Ti2Ta3Nb2C7 (R3m)

The starting structure is that of TaC (Fm-3m), with 2/7 of the Ta replaced by Nb and 2/7 of the Ta replaced by Ti in one ordered arrangement.

How was it computed?
We optimised the atoms and lattice with plane-wave PBEsol in VASP, keeping the symmetry. For comparison we relaxed it with the machine-learned potential MACE-MPA-0.

Computing times, on virtual CPUs of a shared server
Method | k-points | One run
PBEsol (VASP) | 12×12×12 | 3.2 min on 8 CPUs
MACE-MPA-0 | n/a | under 1 s on 1 CPU
One run is the wall time to compute the 14-atom cell from scratch, at fixed geometry with those k-points, plus any analysis of its bands, orbitals and charges, which differs between methods.

The density of states is a broadened average over interpolated bands, and can be 20% or more from the value at the Fermi level itself. The formation energy's elemental references include diamond-cubic C. The k-mesh alone can make changes of about 3% in the density of states, so its trend here is hardly resolved.

Where are the atoms?
The crystal is trigonal (R3m). Its primitive cell in extended XYZ format, in Å:
14
Lattice="-3.1187 0 0 1.5593 -2.7008 0 1.5593 0.9003 17.7751" pbc="T T T"
C 1.559 -0.9 16.463
C 0 -1.801 13.904
C 0 0 11.443
C -1.559 -0.9 8.873
C 0 -1.801 6.424
C 0 0 3.837
C -1.559 -0.9 1.27
Ti 1.559 -0.9 12.661
Ti 0 0 7.649
Nb 0 -1.801 10.161
Nb -1.559 -0.9 5.142
Ta 0 -1.801 17.753
Ta 0 0 15.169
Ta 0 -1.801 2.563

What does the calculation predict?
Method | Formation energy (eV/atom) | Bulk modulus (GPa) | Density of states within 0.4 eV of E_F (states/eV per atom)
PBEsol | −0.753 | n/a | 0.31
MACE-MPA-0 | −0.706 | 326 | n/a

What is known of its stability?
At 0 K, MACE-MPA-0 finds no imaginary vibration in a supercell of 56 atoms.